Relaxed structures from a DFT study of interstitial W in LiTaO3 (R3c)

They can include metastable forms and reference structures, such as a clean host or a free molecule. Learned potentials proposed many of the starting structures, and made any amorphous part.

A periodic cell (Li38O114Ta38W, charge +2, atomic moments summing to 1.9 μB), relaxed in r2SCAN:
191
Lattice="7.706 10.3812 4.6005 12.8434 -1.483 -4.6005 -5.1374 11.8642 -4.6005" pbc="T T T"
Li 7.694 10.398 -8.712
O 8.328 8.95 -7.488
O 6.145 10.556 -7.489
O 8.613 11.652 -7.47
Li 5.143 8.902 -6.873
Li 10.265 8.894 -6.868
Li 7.717 13.354 -6.872
Ta 10.285 5.946 -6.183
Ta 2.578 10.38 -6.18
Ta 10.287 14.823 -6.179
Ta 7.714 10.397 -6.097
O 12.158 3.011 -5.222
O 9.269 4.611 -5.231
O 6.787 5.723 -5.226
O 11.921 5.726 -5.223
O 4.489 7.46 -5.218
O 9.639 7.467 -5.222
O 1.551 9.074 -5.231
O 6.705 9.052 -5.191
O 11.851 9.05 -5.216
O -0.953 10.211 -5.217
O 4.214 10.169 -5.214
O 9.364 10.185 -5.185
O 1.947 11.929 -5.237
O 7.042 11.917 -5.178
O 12.21 11.91 -5.225
O 4.146 13.51 -5.225
O 9.27 13.519 -5.215
O 6.791 14.63 -5.223
O 11.931 14.628 -5.216
O 9.649 16.37 -5.224
O 11.868 17.956 -5.209
Li 10.27 2.97 -4.556
Li 2.563 7.439 -4.572
Li 7.711 7.416 -4.599
Li 12.848 7.41 -4.563
Li 5.132 11.863 -4.57
Li 10.286 11.877 -4.576
Li 7.724 16.317 -4.585
Li 12.851 16.307 -4.557
Li 0.057 11.831 -4.533
Ta 10.282 -0.008 -3.886
Ta 7.724 4.423 -3.918
Ta 12.847 4.456 -3.869
Ta -0.002 8.904 -3.882
Ta 5.13 8.892 -3.872
Ta 10.298 8.889 -3.868
Ta 12.864 13.35 -3.889
Ta 2.576 13.358 -3.881
Ta 7.711 13.366 -3.866
Ta 10.278 17.79 -3.876
Ta 15.415 17.806 -3.881
Ta -2.569 13.348 -3.847
O 8.644 -0.212 -2.935
O 10.929 1.533 -2.936
O 5.802 1.553 -2.948
O 3.5 3.065 -2.89
O 8.714 3.121 -2.932
O 13.847 3.133 -2.921
O 6.052 4.249 -2.941
O 11.195 4.244 -2.924
O 3.206 5.961 -2.913
O 8.364 5.966 -2.932
O 13.492 5.982 -2.92
O 1 7.579 -2.932
O 6.137 7.559 -2.928
O 11.293 7.569 -2.91
O -1.651 8.694 -2.925
O 3.481 8.681 -2.919
O 8.636 8.677 -2.928
O 13.778 8.693 -2.913
O 0.652 10.432 -2.935
O 5.78 10.427 -2.917
O 10.937 10.426 -2.923
O 16.065 10.436 -2.936
O -1.562 11.995 -2.921
O 3.579 12.027 -2.923
O 8.72 12.034 -2.929
O 13.863 12.026 -2.924
O 0.931 13.139 -2.93
O 11.203 13.139 -2.93
O 6.062 13.155 -2.911
O 16.34 13.153 -2.922
O -1.911 14.894 -2.917
O 3.218 14.883 -2.918
O 8.355 14.897 -2.915
O 13.488 14.877 -2.917
O 1.006 16.471 -2.923
O 6.139 16.483 -2.919
O 11.277 16.471 -2.91
O 16.414 16.491 -2.925
O 3.488 17.588 -2.936
O 8.631 17.598 -2.919
O 13.763 17.588 -2.929
O 10.922 19.332 -2.926
Li 7.722 10.379 -2.435
Li 7.736 1.466 -2.267
Li 0.003 5.949 -2.269
Li 5.125 5.945 -2.274
Li 10.303 5.923 -2.282
Li 15.409 5.929 -2.269
Li 2.56 10.376 -2.277
Li 12.854 10.388 -2.3
Li 0.003 14.826 -2.293
Li 5.133 14.835 -2.275
Li 10.277 14.831 -2.302
Li 15.41 14.848 -2.288
Li 7.719 19.285 -2.278
W 2.558 1.461 -1.881
Ta -0.061 3.01 -1.612
Ta 5.214 3.004 -1.602
Ta 10.291 2.956 -1.587
Ta 7.721 7.349 -1.634
Ta 2.562 7.411 -1.58
Ta 12.86 7.419 -1.57
Ta 17.962 7.402 -1.596
Ta -0.014 11.861 -1.587
Ta 5.114 11.878 -1.601
Ta 10.309 11.885 -1.606
Ta 15.45 11.869 -1.608
Ta 2.562 16.328 -1.583
Ta 7.69 16.334 -1.593
Ta 12.848 16.319 -1.578
Ta 5.136 20.709 -1.62
O 7.025 8.921 -0.673
O 9.296 10.515 -0.668
O 1.699 -0.018 -0.6
O 4.254 1.594 -0.601
O 6.827 2.792 -0.624
O 1.636 2.877 -0.596
O 4.496 4.479 -0.624
O 9.639 4.501 -0.63
O 1.543 6.087 -0.637
O 6.704 6.08 -0.631
O 11.849 6.101 -0.612
O 4.211 7.188 -0.63
O 9.349 7.211 -0.627
O 14.512 7.209 -0.626
O 1.931 8.938 -0.614
O 17.355 8.95 -0.636
O 12.211 8.952 -0.607
O 4.152 10.544 -0.619
O 14.438 10.543 -0.626
O 19.626 10.463 -0.632
O 1.653 11.646 -0.631
O 6.802 11.7 -0.637
O 11.941 11.665 -0.637
O 17.096 11.652 -0.644
O 4.493 13.398 -0.622
O 9.631 13.387 -0.63
O 14.78 13.388 -0.628
O 1.575 14.997 -0.619
O 6.7 15.004 -0.624
O 11.845 14.981 -0.603
O 4.215 16.114 -0.621
O 9.344 16.109 -0.608
O 1.919 17.865 -0.635
O 7.055 17.868 -0.637
O 4.133 19.417 -0.631
O 1.682 20.636 -0.634
Li 5.096 8.871 0.02
Li 10.297 8.883 -0.022
Li 15.445 8.881 0.032
Li 2.564 13.344 0.012
Li 12.869 13.337 -0.023
Li 7.715 13.39 -0.027
Li 5.135 17.804 0.037
Li 2.581 4.503 0.069
Li 7.722 4.459 0.055
Ta 7.686 10.328 0.498
Ta 5.137 5.931 0.72
Ta 10.265 5.914 0.691
Ta 2.561 10.391 0.702
Ta 12.913 10.393 0.679
Ta 5.133 14.856 0.699
Ta 10.26 14.86 0.677
O 3.492 5.733 1.67
O 5.791 7.463 1.669
O 10.903 7.479 1.661
O 3.6 9.072 1.666
O 8.686 9.104 1.672
O 13.848 9.067 1.679
O 6.14 10.179 1.695
O 11.203 10.256 1.68
O 8.399 11.812 1.724
O 6.134 13.495 1.668
O 8.611 14.588 1.65
O 5.785 16.365 1.673
Li 7.706 7.404 2.302
Li 5.125 11.839 2.287
Li 7.622 10.326 3.034

A periodic cell (Li38O114Ta38W), relaxed in r2SCAN:
191
Lattice="7.706 10.3812 4.6005 12.8434 -1.483 -4.6005 -5.1374 11.8642 -4.6005" pbc="T T T"
Li 7.714 10.382 -9.167
O 8.368 8.949 -7.522
O 6.151 10.539 -7.54
O 8.628 11.671 -7.526
Li 5.163 8.899 -6.886
Li 10.284 8.907 -6.866
Li 7.7 13.355 -6.864
Ta 10.307 5.916 -6.186
Ta 2.577 10.419 -6.18
Ta 7.723 10.405 -6.204
Ta 10.257 14.813 -6.146
O 6.714 9.055 -5.255
O -0.92 10.186 -5.255
O 12.211 3.009 -5.238
O 9.307 4.608 -5.219
O 6.812 5.717 -5.234
O 11.974 5.729 -5.238
O 4.515 7.46 -5.247
O 9.657 7.452 -5.225
O 1.559 9.081 -5.249
O 11.823 9.084 -5.25
O 4.237 10.208 -5.248
O 9.351 10.177 -5.223
O 1.92 11.941 -5.236
O 7.057 11.909 -5.223
O 12.185 11.923 -5.239
O 4.133 13.546 -5.235
O 9.26 13.491 -5.211
O 6.793 14.611 -5.214
O 11.922 14.637 -5.234
O 9.635 16.352 -5.151
O 11.849 17.963 -5.151
Li 2.568 7.421 -4.854
Li 10.312 2.969 -4.567
Li 7.73 7.4 -4.579
Li 12.741 7.465 -4.613
Li 0 11.891 -4.581
Li 5.131 11.901 -4.585
Li 10.272 11.859 -4.567
Li 7.696 16.3 -4.585
Li 12.861 16.309 -4.583
Ta 10.283 0.01 -3.891
Ta 7.718 4.407 -3.912
Ta 12.971 4.449 -3.95
Ta -0.045 8.936 -3.935
Ta 5.196 8.92 -3.937
Ta 10.282 8.888 -3.895
Ta 7.688 13.338 -3.865
Ta 12.85 13.335 -3.891
Ta -2.564 13.36 -3.895
Ta 2.594 13.377 -3.91
Ta 15.43 17.785 -3.865
Ta 10.276 17.796 -3.77
O 3.299 5.941 -3.017
O 0.943 7.522 -3.03
O 6.153 7.59 -2.958
O 3.476 8.776 -3.031
O 0.63 10.432 -2.957
O 8.626 -0.202 -2.942
O 5.782 1.548 -2.91
O 10.93 1.523 -2.928
O 3.567 3.112 -2.934
O 8.735 3.123 -2.937
O 13.849 3.103 -2.914
O 6.064 4.238 -2.938
O 11.268 4.242 -2.907
O 8.35 5.969 -2.94
O 13.625 6.048 -2.896
O 11.302 7.567 -2.937
O -1.654 8.701 -2.934
O 8.636 8.692 -2.946
O 13.741 8.694 -2.919
O 5.795 10.433 -2.937
O 10.932 10.423 -2.927
O 16.018 10.361 -2.9
O -1.568 12.033 -2.946
O 3.571 12.033 -2.937
O 8.705 12.011 -2.922
O 13.834 12.02 -2.926
O 0.931 13.148 -2.939
O 6.044 13.134 -2.912
O 11.19 13.136 -2.94
O 16.318 13.118 -2.938
O -1.93 14.904 -2.936
O 3.201 14.904 -2.94
O 8.338 14.876 -2.923
O 13.492 14.88 -2.942
O 0.965 16.545 -2.901
O 6.142 16.471 -2.941
O 11.262 16.453 -2.87
O 16.429 16.464 -2.91
O 3.496 17.604 -2.928
O 8.619 17.616 -2.869
O 13.775 17.58 -2.922
O 10.946 19.325 -2.873
Li 7.723 1.504 -2.275
Li -0.015 5.887 -2.309
Li 5.199 5.945 -2.311
Li 10.302 5.917 -2.301
Li 2.533 10.423 -2.318
Li 7.71 10.369 -2.265
Li 12.857 10.378 -2.266
Li 5.108 14.838 -2.274
Li 10.263 14.808 -2.285
Li 15.42 14.8 -2.273
Li -0.001 14.866 -2.303
Li 7.695 19.303 -2.284
Ta 2.578 7.41 -1.947
Li 15.412 5.929 -1.697
Ta -0.029 2.961 -1.604
Ta 5.134 3.008 -1.583
Ta 10.32 3.021 -1.621
Ta 7.727 7.392 -1.603
Ta 5.11 11.844 -1.585
Ta 10.292 11.838 -1.605
Ta 15.442 11.786 -1.631
Ta 0.01 11.89 -1.602
Ta 2.487 16.33 -1.629
Ta 7.674 16.301 -1.578
Ta 12.872 16.291 -1.578
Ta 5.112 20.763 -1.602
Ta 12.84 7.443 -1.548
Ta 18.01 7.407 -1.543
O 4.322 7.393 -0.754
O 1.744 8.938 -0.753
O 1.641 5.952 -0.738
O 9.623 13.388 -0.654
O 1.928 0.046 -0.625
O 4.134 1.675 -0.622
O 1.633 2.735 -0.647
O 6.768 2.792 -0.62
O 4.461 4.55 -0.64
O 9.63 4.517 -0.637
O 6.698 6.11 -0.643
O 11.855 6.086 -0.637
O 9.373 7.216 -0.64
O 14.484 7.208 -0.556
O 17.328 8.938 -0.632
O 7.1 8.951 -0.648
O 12.191 8.964 -0.612
O 4.11 10.495 -0.64
O 9.28 10.545 -0.622
O 14.393 10.541 -0.614
O 19.547 10.523 -0.638
O 1.637 11.643 -0.643
O 6.763 11.642 -0.624
O 17.08 11.647 -0.638
O 11.925 11.666 -0.623
O 4.476 13.367 -0.622
O 14.807 13.378 -0.637
O 1.549 14.978 -0.638
O 6.683 14.973 -0.633
O 11.861 14.959 -0.644
O 4.183 16.084 -0.637
O 9.342 16.09 -0.645
O 7.026 17.845 -0.646
O 1.935 17.86 -0.612
O 4.145 19.436 -0.621
O 1.675 20.555 -0.609
Li 2.573 4.342 -0.012
Li 7.676 4.486 0.036
Li 10.274 8.903 0.034
Li 15.409 8.911 0.019
Li 5.241 8.972 -0.001
Li 2.554 13.305 0.027
Li 7.683 13.333 0.021
Li 12.883 13.334 0.012
Li 5.109 17.77 0.013
W 2.586 7.426 0.527
Ta 5.055 6.066 0.642
Ta 2.504 10.247 0.642
Ta 10.265 5.934 0.708
Ta 7.698 10.38 0.707
Ta 12.848 10.404 0.736
Ta 5.096 14.842 0.689
Ta 10.264 14.767 0.663
O 8.635 14.614 1.648
O 3.352 5.809 1.716
O 5.807 7.483 1.686
O 10.919 7.472 1.66
O 3.587 8.907 1.714
O 8.702 9.053 1.676
O 13.853 9.073 1.675
O 6.047 10.161 1.669
O 11.188 10.186 1.678
O 8.348 11.909 1.654
O 6.132 13.515 1.661
O 5.776 16.359 1.663
Li 7.705 7.406 2.336
Li 5.111 11.847 2.3
Li 10.265 11.866 2.336

A periodic cell (Li38O114Ta38W, charge +6), relaxed in r2SCAN:
191
Lattice="7.706 10.3812 4.6005 12.8434 -1.483 -4.6005 -5.1374 11.8642 -4.6005" pbc="T T T"
Li 7.697 10.367 -9.174
O 8.327 8.964 -7.514
O 6.118 10.55 -7.508
O 8.607 11.669 -7.492
Li 5.115 8.881 -7.016
Li 10.253 8.951 -6.945
Li 7.686 13.354 -6.869
Ta 10.404 5.997 -6.311
Ta 2.472 10.455 -6.288
Ta 7.671 10.385 -6.164
Ta 10.245 14.81 -6.16
O 9.401 4.57 -5.281
O 11.97 5.739 -5.256
O 6.8 5.76 -5.256
O 1.882 11.964 -5.263
O 4.098 13.541 -5.253
O 12.249 3.019 -5.243
O 9.635 7.43 -5.245
O 4.481 7.47 -5.239
O 6.674 9.047 -5.183
O 11.834 9.047 -5.237
O 1.591 9.073 -5.241
O -0.906 10.173 -5.241
O 9.326 10.158 -5.224
O 4.169 10.254 -5.225
O 7.034 11.921 -5.222
O 12.196 11.903 -5.225
O 9.245 13.5 -5.224
O 6.757 14.642 -5.204
O 11.907 14.608 -5.229
O 9.632 16.359 -5.228
O 11.831 17.971 -5.234
Li 7.725 7.459 -4.754
Li 2.547 7.424 -4.743
Li 10.393 2.902 -4.598
Li 10.253 11.859 -4.636
Li 5.129 11.972 -4.581
Li 7.728 16.314 -4.567
Li 12.827 16.311 -4.586
Li 12.83 7.425 -4.508
Li -0.011 11.849 -4.508
Ta 7.9 4.493 -4.198
Ta 10.311 8.85 -3.987
Ta 0.034 8.957 -3.985
Ta 5.006 9.051 -4.039
Ta 10.28 0.004 -3.893
Ta 12.854 4.443 -3.896
Ta 7.684 13.344 -3.872
Ta 12.816 13.332 -3.877
Ta 2.573 13.353 -3.897
Ta 10.261 17.815 -3.894
Ta 15.418 17.813 -3.876
Ta -2.613 13.345 -3.835
O 5.804 1.564 -2.961
O 1.026 7.536 -2.967
O -1.616 8.726 -2.959
O 8.573 8.664 -2.989
O 3.565 12.043 -2.951
O -1.921 14.9 -2.953
O 8.611 -0.194 -2.942
O 10.875 1.565 -2.934
O 3.609 3.144 -2.917
O 13.858 3.13 -2.939
O 8.621 3.235 -2.897
O 11.2 4.238 -2.945
O 5.992 4.483 -2.896
O 3.452 5.939 -2.931
O 8.305 5.935 -2.907
O 13.477 5.984 -2.924
O 5.976 7.373 -2.908
O 11.262 7.567 -2.935
O 3.486 8.662 -2.917
O 13.765 8.684 -2.91
O 0.659 10.424 -2.936
O 5.755 10.383 -2.911
O 10.915 10.387 -2.945
O 16.068 10.435 -2.897
O -1.57 12.027 -2.918
O 8.691 12.002 -2.934
O 13.849 12.035 -2.913
O 0.913 13.136 -2.938
O 6.038 13.116 -2.928
O 11.172 13.115 -2.919
O 16.348 13.142 -2.915
O 3.185 14.873 -2.899
O 8.352 14.86 -2.911
O 13.464 14.877 -2.933
O 0.994 16.449 -2.899
O 6.135 16.448 -2.903
O 11.28 16.485 -2.933
O 16.443 16.487 -2.933
O 3.47 17.56 -2.918
O 8.629 17.563 -2.923
O 13.765 17.587 -2.927
O 10.896 19.348 -2.929
Li 15.403 14.849 -2.618
Li 7.761 1.513 -2.357
Li 10.287 14.826 -2.424
Li 0.01 5.867 -2.304
Li 10.324 5.907 -2.303
Li 2.577 10.448 -2.253
Li 7.649 10.4 -2.305
Li 12.879 10.37 -2.335
Li 5.13 14.798 -2.267
Li 7.674 19.235 -2.34
W 5.111 5.93 -2.156
Li 15.397 5.95 -2.247
Li -0.021 14.808 -2.245
Ta 10.26 11.734 -1.681
Ta 5.126 2.765 -1.619
Ta 0.025 2.949 -1.579
Ta 10.29 2.978 -1.594
Li 7.795 4.447 -1.602
Ta 12.833 7.382 -1.592
Ta 17.975 7.439 -1.568
Ta 2.393 7.522 -1.616
Ta 7.87 7.508 -1.626
Ta 0.019 11.886 -1.597
Ta 5.12 11.854 -1.577
Ta 15.421 11.866 -1.588
Ta 7.719 16.29 -1.571
Ta 12.816 16.32 -1.632
Ta 5.109 20.77 -1.588
Ta 2.595 16.299 -1.49
O 4.535 4.585 -0.76
O 6.638 6.041 -0.766
O 4.28 7.114 -0.762
O 6.795 2.906 -0.658
O 9.25 10.486 -0.655
O 1.938 0.049 -0.61
O 4.168 1.602 -0.582
O 1.686 2.723 -0.648
O 9.526 4.51 -0.643
O 1.618 6.092 -0.639
O 11.804 6.076 -0.629
O 9.368 7.232 -0.601
O 14.468 7.207 -0.62
O 7.031 8.893 -0.645
O 12.183 8.943 -0.623
O 1.87 8.953 -0.596
O 17.334 8.964 -0.631
O 4.086 10.533 -0.647
O 14.4 10.561 -0.625
O 19.553 10.553 -0.604
O 1.639 11.646 -0.613
O 6.77 11.611 -0.641
O 11.895 11.655 -0.639
O 17.053 11.676 -0.614
O 9.582 13.313 -0.625
O 4.502 13.386 -0.61
O 14.739 13.416 -0.608
O 1.567 14.982 -0.591
O 6.716 14.97 -0.615
O 11.843 14.98 -0.637
O 4.237 16.106 -0.59
O 9.38 16.09 -0.589
O 1.921 17.835 -0.598
O 7.09 17.836 -0.633
O 4.131 19.448 -0.623
O 1.64 20.553 -0.624
Li 12.823 13.313 -0.165
Li 2.533 4.426 0.032
Li 5.134 8.943 0.026
Li 15.409 8.905 -0.038
Li 7.62 13.28 0.017
Li 2.564 13.353 0.02
Li 5.151 17.797 -0.047
Li 10.276 8.889 0.092
Li 7.727 4.386 0.471
Ta 12.782 10.363 0.63
Ta 10.202 14.643 0.554
Ta 7.694 10.368 0.711
Ta 5.161 14.801 0.73
Ta 10.287 5.891 0.754
Ta 2.577 10.41 0.758
Ta 5.138 5.924 0.872
O 3.586 9.041 1.643
O 3.482 5.754 1.679
O 10.899 7.439 1.682
O 5.818 7.456 1.671
O 8.718 9.053 1.673
O 13.807 9.066 1.661
O 6.051 10.157 1.66
O 11.192 10.185 1.672
O 8.341 11.896 1.657
O 6.173 13.495 1.68
O 8.682 14.621 1.691
O 5.817 16.363 1.655
Li 10.212 11.834 2.344
Li 5.162 11.866 2.327
Li 7.736 7.409 2.353

A periodic cell (Li38O114Ta38W, charge +1, atomic moments summing to 0.9 μB), relaxed in r2SCAN:
191
Lattice="7.706 10.3812 4.6005 12.8434 -1.483 -4.6005 -5.1374 11.8642 -4.6005" pbc="T T T"
Li 7.729 10.439 -9.154
O 8.383 8.954 -7.484
O 6.149 10.57 -7.494
O 8.648 11.674 -7.518
Li 5.154 8.911 -6.861
Li 10.279 8.909 -6.861
Li 7.717 13.369 -6.88
Ta 10.28 5.93 -6.181
Ta 2.571 10.412 -6.159
Ta 7.739 10.404 -6.181
Ta 10.296 14.874 -6.2
O 12.244 3.038 -5.236
O 9.289 4.591 -5.231
O 6.805 5.719 -5.223
O 11.938 5.735 -5.234
O 4.507 7.465 -5.238
O 9.645 7.464 -5.22
O 1.549 9.073 -5.227
O 6.714 9.074 -5.227
O 11.854 9.061 -5.23
O -0.937 10.194 -5.239
O 4.225 10.188 -5.225
O 9.375 10.188 -5.206
O 1.911 11.924 -5.196
O 7.085 11.931 -5.219
O 12.2 11.904 -5.213
O 4.148 13.51 -5.198
O 9.289 13.557 -5.228
O 6.791 14.634 -5.215
O 11.935 14.635 -5.238
O 9.657 16.379 -5.197
O 11.837 17.973 -5.149
Li 2.575 7.436 -4.753
Li 10.305 2.943 -4.587
Li 7.719 7.414 -4.63
Li 12.841 7.407 -4.599
Li -0.002 11.897 -4.588
Li 5.159 11.861 -4.59
Li 10.28 11.885 -4.552
Li 7.723 16.317 -4.565
Li 12.861 16.321 -4.577
Ta 10.26 0.006 -3.851
Ta 7.715 4.402 -3.912
Ta 12.828 4.42 -3.914
Ta -0.06 8.949 -3.939
Ta 5.176 8.901 -3.908
Ta 10.301 8.893 -3.886
Ta -2.557 13.397 -3.9
Ta 2.578 13.363 -3.87
Ta 7.733 13.362 -3.89
Ta 12.832 13.351 -3.876
Ta 10.283 17.802 -3.789
Ta 15.423 17.813 -3.844
O 3.242 5.98 -2.962
O 8.393 5.958 -2.962
O 0.947 7.556 -2.979
O 6.144 7.552 -2.957
O 3.467 8.731 -2.995
O 8.615 -0.166 -2.879
O 5.772 1.532 -2.917
O 10.919 1.557 -2.917
O 3.575 3.137 -2.912
O 8.714 3.119 -2.916
O 13.876 3.146 -2.934
O 6.073 4.235 -2.933
O 11.216 4.256 -2.914
O 13.581 5.974 -2.945
O 11.311 7.561 -2.939
O -1.659 8.705 -2.926
O 8.642 8.678 -2.94
O 13.777 8.698 -2.93
O 0.633 10.427 -2.934
O 5.79 10.427 -2.938
O 10.926 10.416 -2.9
O 16.06 10.394 -2.919
O -1.554 12.046 -2.925
O 3.568 12.015 -2.9
O 8.723 12.028 -2.934
O 13.85 12.016 -2.939
O 6.074 13.139 -2.91
O 11.195 13.134 -2.924
O 16.32 13.128 -2.931
O 0.933 13.155 -2.904
O -1.902 14.927 -2.947
O 3.219 14.887 -2.919
O 8.355 14.89 -2.919
O 13.493 14.88 -2.925
O 1.032 16.531 -2.922
O 6.149 16.473 -2.93
O 11.269 16.456 -2.88
O 16.42 16.478 -2.905
O 3.518 17.599 -2.911
O 8.616 17.605 -2.89
O 13.774 17.593 -2.904
O 10.929 19.333 -2.873
Li -0.05 5.891 -2.274
Li 5.161 5.908 -2.327
Li 10.324 5.917 -2.267
Li 2.545 10.393 -2.33
Li 7.715 10.378 -2.299
Li 10.275 14.808 -2.275
Li 15.417 14.829 -2.296
Li 0.021 14.896 -2.301
Li 5.125 14.862 -2.263
Li 7.699 19.295 -2.299
Li 7.682 1.499 -2.246
Li 12.843 10.383 -2.242
Li 15.462 5.943 -1.822
Ta 2.507 7.428 -1.823
Ta 7.763 7.33 -1.671
Ta 0.007 2.909 -1.627
Ta 5.137 3.009 -1.561
Ta 10.279 2.965 -1.569
Ta 12.86 7.395 -1.58
Ta 10.262 11.825 -1.567
Ta -0.029 11.884 -1.613
Ta 5.152 11.892 -1.614
Ta 15.407 11.851 -1.593
Ta 2.513 16.334 -1.6
Ta 7.691 16.307 -1.568
Ta 12.86 16.298 -1.568
Ta 5.1 20.788 -1.607
Ta 18.016 7.452 -1.462
O 6.726 6.051 -0.673
O 4.178 7.328 -0.669
O 7.026 8.892 -0.721
O 1.677 11.632 -0.653
O 1.933 0.067 -0.624
O 4.147 1.659 -0.613
O 1.659 2.764 -0.627
O 6.792 2.756 -0.617
O 4.512 4.531 -0.617
O 9.628 4.506 -0.627
O 11.855 6.081 -0.638
O 1.632 6.17 -0.607
O 9.366 7.21 -0.642
O 14.499 7.197 -0.59
O 1.955 8.911 -0.636
O 12.223 8.928 -0.63
O 4.247 10.448 -0.585
O 9.252 10.542 -0.609
O 14.399 10.543 -0.627
O 19.53 10.569 -0.587
O 6.788 11.638 -0.642
O 11.92 11.652 -0.621
O 17.052 11.656 -0.63
O 4.481 13.366 -0.61
O 9.631 13.396 -0.624
O 14.763 13.386 -0.629
O 1.553 14.995 -0.63
O 6.696 14.974 -0.624
O 11.856 14.979 -0.616
O 4.207 16.093 -0.635
O 9.349 16.109 -0.623
O 7.034 17.847 -0.633
O 1.949 17.867 -0.59
O 4.125 19.459 -0.622
O 17.273 8.958 -0.529
O 1.668 20.639 -0.519
Li 2.591 4.471 -0.012
Li 10.284 8.903 0.015
Li 7.691 13.307 0.046
Li 12.839 13.333 0.049
Li 2.555 13.382 0.018
Li 5.105 17.784 0.011
Li 7.693 4.443 0.063
Li 15.375 8.902 0.065
W 5.249 8.85 0.44
Ta 10.28 5.931 0.722
Ta 5.181 6.082 0.655
Li 2.486 7.396 0.718
Ta 7.598 10.296 0.68
Ta 2.518 10.416 0.669
Ta 12.846 10.392 0.728
Ta 10.262 14.793 0.69
Ta 5.114 14.855 0.702
O 3.497 5.886 1.664
O 10.91 7.476 1.667
O 3.494 8.92 1.653
O 8.663 9.048 1.69
O 13.855 9.068 1.679
O 11.178 10.172 1.659
O 8.3 11.908 1.69
O 6.132 13.547 1.693
O 8.639 14.634 1.681
O 5.773 16.374 1.667
O 5.948 10.351 1.809
O 5.976 7.448 1.871
Li 10.246 11.859 2.294
Li 7.819 7.378 2.433
Li 5.098 11.98 2.398
